Crystal record: NbNiSi (P-62m)

This crystal was modelled from ZrNiSi (P-62m) by replacing Zr by Nb.

Structure relaxed by r2SCAN in our DFT code. Relaxed separately: PBEsol (our DFT code).

Computing times, on virtual CPUs of a shared AMD EPYC server
Method | k-points | One run
r2SCAN (our DFT code) | 6×6×8 | 53 s on 1 CPU
PBEsol (our DFT code) | 6×6×8 | 30 s on 1 CPU
mBEEF (VASP) | 6×6×8 | not given
r2SCAN+rVV10+SOC (our DFT code) | 6×6×8 | 1.9 min on 1 CPU
HSE06 (our DFT code) | 6×6×8 | 52 s on 6 CPUs
HSE12s+SOC (our DFT code) | 6×6×8 | 3 min on 16 CPUs
One run is the wall time to compute the 9-atom cell from scratch, at fixed geometry with those k-points, plus any analysis of its bands, orbitals and charges, which differs between methods.

The properties listed below are for a state with no moment on Ni. The resistivity is only the part that phonons cause in a perfect, ordered crystal, by the Boltzmann equation with harmonic phonons and no thermal expansion. In tests, half of 74 compounds measured 1.1 to 2 times r2SCAN's value, or 1.2 to 2.1 times PBEsol's, in part from their defects. A quarter measured more, carbides often several times as much, and a few about a third less than was computed. With a mean free path under about 3 nm a real metal's resistivity begins to saturate. That is left out, and may be why PBEsol puts titanium's and vanadium's about 25% high. Vanadium's is 60% high in r2SCAN, which makes its coupling too strong. The mean over directions is the inverse of the mean conductivity, and is near a polycrystal's value.

Hexagonal, P-62m (No. 189), with a = 6.172 Å, c = 3.672 Å
Si 1a (0, 0, 0), 2d (1/3, 2/3, 1/2)
Ni 3g (0, 0.7530, 1/2)
Nb 3f (0, 0.4174, 0)

At 0 K, r2SCAN finds no imaginary vibration in a supercell of 144 atoms.

Property | Method and value
Formation energy (eV/atom) | r2SCAN gives −0.666, PBEsol gives −0.714
Volume per atom (Å³) | r2SCAN gives 13.46, PBEsol gives 13.29
Resistivity from phonons at 300 K (mean over directions), in μΩ cm | r2SCAN gives 122, PBEsol gives 116
Bulk modulus (GPa) | PBEsol gives 217

It has no band gap in r2SCAN, and the states at the Fermi level are mainly Nb d and Ni d. It has none in HSE06 or HSE12s+SOC either.